Cubic BaCaScTiO6 from first principles

BaCaScTiO6 was built from Sr2ScTiO6 (C2/m) by replacing 50% of the Sr by Ba in an ordered pattern, then replacing Sr by Ca.

How was it computed?
r2SCAN: meta-GGA DFT (our DFT code), gave the structure
HSE06: hybrid DFT (our DFT code), relaxed for itself
PBEsol: plane-wave DFT (our DFT code), relaxed for itself

Computing times, on virtual CPUs of a shared AMD EPYC server
Method | k-points | One run
r2SCAN (our DFT code) | 7×7×7 | 41 s on 1 CPU
r2SCAN (VASP) | 7×7×7 | not given
PBEsol (our DFT code) | 7×7×7 | 28 s on 1 CPU
revTPSS (VASP) | 7×7×7 | not given
MS-B86bl (VASP) | 7×7×7 | not given
HSE06 (our DFT code) | 7×7×7 | 2 min on 6 CPUs
One run is the wall time to compute the 10-atom cell from scratch, at fixed geometry with those k-points, plus any analysis of its bands, orbitals and charges, which differs between methods.

A machine-learned potential finds that this structure, once disturbed, distorts and gains at least 21 meV per atom. HSE06 tends to make a metal's bands too wide and its moments too large, so a GGA is often nearer to measurement. The density of states is a broadened average over interpolated bands, and can be 20% or more from the value at the Fermi level itself.

Where are the atoms?
data_BaCaScTiO6
_symmetry_space_group_name_H-M 'F-43m'
_symmetry_Int_Tables_number 216
_cell_length_a 8.045
_cell_length_b 8.045
_cell_length_c 8.045
_cell_angle_alpha 90
_cell_angle_beta 90
_cell_angle_gamma 90
loop_
_atom_site_label
_atom_site_fract_x
_atom_site_fract_y
_atom_site_fract_z
O1 0 0 0.2578
Sc1 0 0 0
Ti1 0 0 0.5
Ba1 0.25 0.25 0.25
Ca1 0.25 0.25 0.75

What does the calculation predict?
Formation energy (eV/atom): r2SCAN gives −3.190, HSE06 gives −2.960, PBEsol gives −3.015
Volume per atom (Å³): r2SCAN gives 13.02, HSE06 gives 12.93, PBEsol gives 12.81
Density of states at E_F (states/eV per atom): r2SCAN gives 0.58, HSE06 gives 0.44, PBEsol gives 0.59
Highest phonon at Γ (cm⁻¹): HSE06 gives 793, PBEsol gives 776

It has no band gap in r2SCAN, and the states at the Fermi level are mainly O p. It has none in HSE06 either. The hybrid HSE06 in the program VASP has no result, as it failed a test of convergence.

What is known of its stability?
At 0 K, PBEsol finds it unstable, with imaginary vibration at the zone centre (down to 133i cm⁻¹).